Relaxed structures: ScAl5As5Se

In ScAl5As5Se, every Sc atom was replaced by Ga or Y. Each began in the structure of ScAl5As5Se, and the atoms and the lattice relaxed within its symmetry.

ScAl5As5Se (P1), relaxed in r2SCAN:
12
Lattice="3.2644 -5.6368 -0.003 3.2692 5.6395 -0.011 -2.192 -0.0053 6.1434" pbc="T T T"
As 0.046 0.051 0.049
As 3.294 1.784 0.036
As 3.206 -1.826 0.053
Al 1.049 -1.926 1.476
Al 4.42 0.001 1.485
Al 1.055 1.946 1.473
As 2.116 -3.812 3.028
As 2.236 3.747 3.009
Se 2.146 0.017 3.079
Sc 3.287 -1.942 4.637
Al -0.078 0.003 4.6
Al 3.294 1.948 4.641

ScAl5As5Se (P1), relaxed in HSE06:
12
Lattice="3.2593 -5.6252 -0.0037 3.2636 5.6276 -0.0122 -2.1902 -0.0054 6.1325" pbc="T T T"
As 3.289 1.777 0.035
As 3.199 -1.819 0.053
As 0.05 0.05 0.054
Al 1.048 -1.922 1.473
Al 4.409 -0.003 1.485
Al 1.055 1.947 1.466
As 2.109 -3.804 3.021
As 2.231 3.736 3.002
Se 2.142 0.016 3.075
Sc 3.276 -1.931 4.627
Al -0.075 0.004 4.585
Al 3.286 1.939 4.633

Al5GaAs5Se (P1), relaxed in PBEsol:
12
Lattice="3.2255 -5.6171 0.007 3.2054 5.6053 -0.0066 -2.1442 -0.0035 6.0995" pbc="T T T"
As 3.184 -1.823 0.013
As 3.236 1.783 0.015
Al 1.048 -1.906 1.48
Al 4.333 -0.035 1.536
Al 1.051 1.909 1.49
As 2.129 -3.747 3.043
Se 2.108 0.052 3.011
As 2.164 3.726 3.025
Al -0.036 -0.002 4.57
Al 3.231 1.893 4.611
Ga 3.264 -1.965 4.659
As 1.089 -5.585 6.104

Al5GaAs5Se (P1), relaxed in HSE06:
12
Lattice="3.2306 -5.6442 0.0244 3.2101 5.6322 -0.0115 -2.1357 -0.0156 6.0851" pbc="T T T"
As 3.176 -1.826 0.029
As 3.248 1.788 0.018
Al 1.055 -1.927 1.481
Al 4.351 -0.044 1.54
Al 1.056 1.909 1.483
Se 2.1 0.072 2.995
As 2.178 3.746 3
As 2.139 -3.767 3.059
Al -0.022 -0.016 4.571
Al 3.244 1.894 4.611
Ga 3.288 -2.008 4.691
As 1.095 -5.616 6.087

YAl5As5Se (P1), relaxed in PBEsol:
12
Lattice="3.2896 -5.6708 -0.0048 3.299 5.6762 -0.0114 -2.2124 -0.0053 6.1842" pbc="T T T"
As 3.181 -1.834 0.086
As 0.08 0.098 0.085
As 3.35 1.745 0.072
Al 1.055 -1.94 1.477
Al 4.466 -0.036 1.485
Al 1.077 1.974 1.498
As 2.081 -3.88 3.011
As 2.317 3.78 2.999
Se 2.118 0.079 3.074
Y 3.31 -1.947 4.648
Al -0.073 0.022 4.627
Al 3.32 1.945 4.678

YAl5As5Se (P1), relaxed in HSE06:
12
Lattice="3.3088 -5.6849 -0.0163 3.3127 5.6871 -0.0176 -2.24 -0.0014 6.2095" pbc="T T T"
As 3.195 -1.843 0.101
As 0.094 0.095 0.086
As 3.361 1.751 0.071
Al 4.53 -0.023 1.438
Al 1.051 -1.953 1.482
Al 1.088 1.97 1.495
As 2.067 -3.899 3.024
As 2.309 3.787 2.999
Se 2.081 0.087 3.105
Y 3.305 -1.946 4.644
Al -0.073 0.019 4.634
Al 3.33 1.96 4.676

Al5GaAs5Se (P1), held on the lattice of ScAl5As5Se, relaxed in r2SCAN:
12
Lattice="3.2647 -5.6367 -0.0032 3.2692 5.6392 -0.0113 -2.1926 -0.0053 6.1436" pbc="T T T"
As 3.214 -1.829 0.02
As 3.296 1.802 0.004
Al 1.058 -1.924 1.486
Al 4.414 -0.022 1.516
Al 1.071 1.914 1.503
Se 2.122 0.074 3.019
As 2.214 3.759 3.023
As 2.148 -3.763 3.063
Al -0.052 -0.002 4.615
Al 3.278 1.916 4.637
Ga 3.302 -1.977 4.694
As 1.077 -5.599 6.126

Al5GaAs5Se (P1), held on the lattice of ScAl5As5Se, relaxed in PBEsol:
12
Lattice="3.2463 -5.612 -0.0005 3.2544 5.6167 -0.009 -2.1768 -0.0062 6.1132" pbc="T T T"
As 3.209 -1.819 0.01
As 3.276 1.794 0.01
Al 1.054 -1.907 1.48
Al 4.38 -0.022 1.526
Al 1.068 1.91 1.493
As 2.14 -3.743 3.044
Se 2.127 0.057 3.014
As 2.197 3.736 3.025
Al -0.045 0.001 4.582
Al 3.262 1.905 4.614
Ga 3.282 -1.952 4.66
As 1.078 -5.582 6.11

Al5GaAs5Se (P1), held on the lattice of ScAl5As5Se, relaxed in HSE06:
12
Lattice="3.2594 -5.6255 -0.0035 3.2634 5.6278 -0.0122 -2.19 -0.0055 6.1325" pbc="T T T"
As 3.202 -1.82 0.021
As 3.294 1.792 0.009
Al 1.058 -1.917 1.482
Al 4.404 -0.028 1.52
Al 1.071 1.91 1.494
Se 2.114 0.077 3.008
As 2.216 3.748 3.01
As 2.151 -3.75 3.065
Al -0.046 -0.002 4.601
Al 3.265 1.91 4.628
Ga 3.294 -1.975 4.696
As 1.068 -5.588 6.104
